Relaxed structures: La2Ni4CuSi3

Biaxial strain was applied to La2Ni4CuSi3 in the (110) plane. Positive strain is tensile. Indices refer to the conventional cell of the ordered crystal (P-4m2). The atoms and the rest of the lattice relaxed, so that the only stress is the imposed one.

La2Ni4CuSi3 (P-4m2), relaxed in PBEsol (VASP):
{"group": "P-4m2", "cell": {"a": 4.081, "c": 9.435}, "sites": [["Cu", "1c", 0.5, 0.5, 0.5], ["La", "2g", 0, 0.5, 0.2528], ["Ni", "1a", 0, 0, 0], ["Ni", "1b", 0.5, 0.5, 0], ["Ni", "2g", 0, 0.5, 0.6299], ["Si", "1d", 0, 0, 0.5], ["Si", "2g", 0, 0.5, 0.878]]}

La2Ni4CuSi3 (P-4m2), relaxed in MS1 (VASP):
{"group": "P-4m2", "cell": {"a": 4.091, "c": 9.489}, "sites": [["Cu", "1c", 0.5, 0.5, 0.5], ["La", "2g", 0, 0.5, 0.2536], ["Ni", "1a", 0, 0, 0], ["Ni", "1b", 0.5, 0.5, 0], ["Ni", "2g", 0, 0.5, 0.6283], ["Si", "1d", 0, 0, 0.5], ["Si", "2g", 0, 0.5, 0.8783]]}

La2Ni4CuSi3 (P-4m2), -0.5% biaxial strain in the (110) plane, relaxed in r2SCAN (VASP):
{"group": "C222", "cell": {"a": 5.792, "b": 5.865, "c": 9.442}, "sites": [["Cu", "2c", 0, 0.5, 0.5], ["La", "4k", 0.25, 0.25, 0.7472], ["Ni", "2a", 0, 0, 0], ["Ni", "2b", 0, 0.5, 0], ["Ni", "4k", 0.25, 0.25, 0.3714], ["Si", "2d", 0, 0, 0.5], ["Si", "4k", 0.25, 0.25, 0.121]]}

La2Ni4CuSi3 (P-4m2), -0.5% biaxial strain in the (110) plane, relaxed in PBEsol (VASP):
{"group": "C222", "cell": {"a": 5.742, "b": 5.816, "c": 9.387}, "sites": [["Cu", "2c", 0, 0.5, 0.5], ["La", "4k", 0.25, 0.25, 0.7474], ["Ni", "2a", 0, 0, 0], ["Ni", "2b", 0, 0.5, 0], ["Ni", "4k", 0.25, 0.25, 0.3704], ["Si", "2d", 0, 0, 0.5], ["Si", "4k", 0.25, 0.25, 0.1219]]}

La2Ni4CuSi3 (P-4m2), -1% biaxial strain in the (110) plane, relaxed in r2SCAN (VASP):
{"group": "C222", "cell": {"a": 5.763, "b": 5.909, "c": 9.395}, "sites": [["Cu", "2c", 0, 0.5, 0.5], ["La", "4k", 0.25, 0.25, 0.7474], ["Ni", "2a", 0, 0, 0], ["Ni", "2b", 0, 0.5, 0], ["Ni", "4k", 0.25, 0.25, 0.3715], ["Si", "2d", 0, 0, 0.5], ["Si", "4k", 0.25, 0.25, 0.1208]]}

La2Ni4CuSi3 (P-4m2), -1% biaxial strain in the (110) plane, relaxed in PBEsol (VASP):
{"group": "C222", "cell": {"a": 5.713, "b": 5.861, "c": 9.34}, "sites": [["Cu", "2c", 0, 0.5, 0.5], ["La", "4k", 0.25, 0.25, 0.7475], ["Ni", "2a", 0, 0, 0], ["Ni", "2b", 0, 0.5, 0], ["Ni", "4k", 0.25, 0.25, 0.3706], ["Si", "2d", 0, 0, 0.5], ["Si", "4k", 0.25, 0.25, 0.1217]]}

La2Ni4CuSi3 (P-4m2), -1.5% biaxial strain in the (110) plane, relaxed in r2SCAN (VASP):
{"group": "C222", "cell": {"a": 5.734, "b": 5.951, "c": 9.348}, "sites": [["Cu", "2c", 0, 0.5, 0.5], ["La", "4k", 0.25, 0.25, 0.7475], ["Ni", "2a", 0, 0, 0], ["Ni", "2b", 0, 0.5, 0], ["Ni", "4k", 0.25, 0.25, 0.3717], ["Si", "2d", 0, 0, 0.5], ["Si", "4k", 0.25, 0.25, 0.1206]]}

La2Ni4CuSi3 (P-4m2), -1.5% biaxial strain in the (110) plane, relaxed in PBEsol (VASP):
{"group": "C222", "cell": {"a": 5.684, "b": 5.905, "c": 9.293}, "sites": [["Cu", "2c", 0, 0.5, 0.5], ["La", "4k", 0.25, 0.25, 0.7476], ["Ni", "2a", 0, 0, 0], ["Ni", "2b", 0, 0.5, 0], ["Ni", "4k", 0.25, 0.25, 0.3709], ["Si", "2d", 0, 0, 0.5], ["Si", "4k", 0.25, 0.25, 0.1214]]}

La2Ni4CuSi3 (P-4m2), -1.5% biaxial strain in the (110) plane, relaxed in MS1 (VASP):
{"group": "C222", "cell": {"a": 5.698, "b": 5.924, "c": 9.346}, "sites": [["Cu", "2c", 0, 0.5, 0.5], ["La", "4k", 0.25, 0.25, 0.7469], ["Ni", "2a", 0, 0, 0], ["Ni", "2b", 0, 0.5, 0], ["Ni", "4k", 0.25, 0.25, 0.3717], ["Si", "2d", 0, 0, 0.5], ["Si", "4k", 0.25, 0.25, 0.1207]]}

La2Ni4CuSi3 (P-4m2), -1.5% biaxial strain in the (110) plane, other dimensions held, relaxed in r2SCAN (VASP):
{"group": "C222", "cell": {"a": 5.734, "b": 5.821, "c": 9.348}, "sites": [["Cu", "2c", 0, 0.5, 0.5], ["La", "4k", 0.25, 0.25, 0.7473], ["Ni", "2a", 0, 0, 0], ["Ni", "2b", 0, 0.5, 0], ["Ni", "4k", 0.25, 0.25, 0.3709], ["Si", "2d", 0, 0, 0.5], ["Si", "4k", 0.25, 0.25, 0.1214]]}

La2Ni4CuSi3 (P-4m2), -1.5% biaxial strain in the (110) plane, other dimensions held, relaxed in PBEsol (VASP):
{"group": "C222", "cell": {"a": 5.684, "b": 5.771, "c": 9.293}, "sites": [["Cu", "2c", 0, 0.5, 0.5], ["La", "4k", 0.25, 0.25, 0.7475], ["Ni", "2a", 0, 0, 0], ["Ni", "2b", 0, 0.5, 0], ["Ni", "4k", 0.25, 0.25, 0.3701], ["Si", "2d", 0, 0, 0.5], ["Si", "4k", 0.25, 0.25, 0.1223]]}
